Relaxed structures: PtSb

In PtSb, every Pt atom was replaced by Ti, Mn, Ni or Pd. Each began in the structure of PtSb, and the atoms and the lattice relaxed within its symmetry.

TiSb (P63/mmc), unstable to distortion according to a learned potential, relaxed in PBE (GPAW):
{"group": "P6_3/mmc", "cell": {"a": 4.051, "c": 6.222}, "sites": [["Sb", "2c", "1/3", "2/3", 0.25], ["Ti", "2a", 0, 0, 0]]}

MnSb (P63/mmc), spin-polarized, relaxed in PBE (GPAW):
{"group": "P6_3/mmc", "cell": {"a": 4.082, "c": 5.593}, "sites": [["Mn", "2a", 0, 0, 0], ["Sb", "2c", "1/3", "2/3", 0.25]]}

TiSb (P63/mmc), held on the lattice of PtSb, relaxed in PBE (GPAW):
{"group": "P6_3/mmc", "cell": {"a": 4.222, "c": 5.543}, "sites": [["Sb", "2c", "1/3", "2/3", 0.25], ["Ti", "2a", 0, 0, 0]]}
